Relaxed structures: ScGaS3

In ScGaS3, a fraction x of the Sc atoms was replaced by Al. Every composition used one cell of 20 atoms with 4 of these sites, and the atoms and the lattice relaxed.

ScGaS3 (R3c), relaxed in PBE (VASP):
{"group": "R3c", "cell": {"a": 6.396, "c": 17.269}, "sites": [["Ga", "6a", 0, 0, 0.3604], ["S", "18b", 0.0344, 0.3559, 0.9134], ["Sc", "6a", 0, 0, 0.1494]]}

ScAlGa2S6 (R3), relaxed in PBE (VASP) (doubtful):
{"group": "R3", "cell": {"a": 6.255, "c": 16.992}, "sites": [["Al", "3a", 0, 0, 0.6542], ["Ga", "3a", 0, 0, 0.3537], ["Ga", "3a", 0, 0, 0.8591], ["S", "9b", 0.0084, 0.3184, 0.2493], ["S", "9b", 0.0399, 0.6749, 0.4117], ["Sc", "3a", 0, 0, 0.15]]}

AlGaS3 (R3c), relaxed in PBE (VASP):
{"group": "R3c", "cell": {"a": 6.139, "c": 16.626}, "sites": [["Al", "6a", 0, 0, 0.1511], ["Ga", "6a", 0, 0, 0.3552], ["S", "18b", 0.0091, 0.3079, 0.2479]]}
